Relaxed structures: ZrTiSnS6

The Ti and Sn atoms of ZrTiSnS6 were arranged in different patterns on the sites that they share. All patterns used one cell of 18 atoms with 4 of these sites, and the atoms and the lattice relaxed.

ZrTiSnS6 (R3), relaxed in HSE06+D3 (VASP):
{"group": "R3", "cell": {"a": 6.196, "c": 18.042}, "sites": [["S", "9b", 0.0009, 0.3179, 0.2539], ["S", "9b", 0.0015, 0.6827, 0.4127], ["Sn", "3a", 0, 0, 0.6664], ["Ti", "3a", 0, 0, 0.3337], ["Zr", "3a", 0, 0, 0]]}

ZrTiSnS6 (R3), relaxed in rev-vdW-DF2 (VASP):
{"group": "R3", "cell": {"a": 6.222, "c": 17.396}, "sites": [["S", "9b", 0.017, 0.6679, 0.0837], ["S", "9b", 0.0175, 0.3485, 0.9163], ["Sn", "3a", 0, 0, 0.6666], ["Ti", "3a", 0, 0, 0.3328], ["Zr", "3a", 0, 0, 0.0006]]}

ZrTiSnS6 (R3), relaxed in r2SCAN+D3(BJ) (VASP):
{"group": "R3", "cell": {"a": 6.221, "c": 17.528}, "sites": [["S", "9b", 0.0004, 0.3184, 0.2514], ["S", "9b", 0.0018, 0.682, 0.4153], ["Sn", "3a", 0, 0, 0.6662], ["Ti", "3a", 0, 0, 0.3335], ["Zr", "3a", 0, 0, 0.0003]]}

ZrTiSnS6 (R-3), R-3 order with 100% unlike pairs, relaxed in rev-vdW-DF2 (VASP):
{"group": "R-3", "cell": {"a": 6.221, "c": 34.812}, "sites": [["S", "18f", 0.001, 0.3174, 0.4584], ["S", "18f", 0.0025, 0.6842, 0.3747], ["Sn", "6c", 0, 0, 0.0831], ["Ti", "6c", 0, 0, 0.4164], ["Zr", "6c", 0, 0, 0.2498]]}

ZrTiSnS6 (R-3), R-3 order with 100% unlike pairs, relaxed in r2SCAN+D3(BJ) (VASP):
{"group": "R-3", "cell": {"a": 6.221, "c": 35.065}, "sites": [["S", "18f", 0.0008, 0.3187, 0.6243], ["S", "18f", 0.0014, 0.6819, 0.5424], ["Sn", "6c", 0, 0, 0.0832], ["Ti", "6c", 0, 0, 0.4167], ["Zr", "6c", 0, 0, 0.25]]}

ZrTiSnS6 (R-3), R-3 order with 0% unlike pairs, relaxed in HSE06+D3 (VASP):
{"group": "R-3", "cell": {"a": 6.191, "c": 36.131}, "sites": [["S", "18f", 0.0002, 0.3482, 0.038], ["S", "18f", 0.0006, 0.337, 0.5412], ["Sn", "6c", 0, 0, 0.1668], ["Ti", "6c", 0, 0, 0.3333], ["Zr", "3a", 0, 0, 0], ["Zr", "3b", 0, 0, 0.5]]}

ZrTiSnS6 (R-3), R-3 order with 0% unlike pairs, relaxed in rev-vdW-DF2 (VASP):
{"group": "R-3", "cell": {"a": 6.215, "c": 34.859}, "sites": [["S", "18f", 0.0003, 0.3323, 0.8771], ["S", "18f", 0.0005, 0.3475, 0.0399], ["Sn", "6c", 0, 0, 0.1669], ["Ti", "6c", 0, 0, 0.3334], ["Zr", "3a", 0, 0, 0], ["Zr", "3b", 0, 0, 0.5]]}

ZrTiSnS6 (R-3), R-3 order with 0% unlike pairs, relaxed in r2SCAN+D3(BJ) (VASP):
{"group": "R-3", "cell": {"a": 6.215, "c": 35.074}, "sites": [["S", "18f", 0.0004, 0.6529, 0.0393], ["S", "18f", 0.0009, 0.664, 0.5426], ["Sn", "6c", 0, 0, 0.1669], ["Ti", "6c", 0, 0, 0.3334], ["Zr", "3a", 0, 0, 0], ["Zr", "3b", 0, 0, 0.5]]}
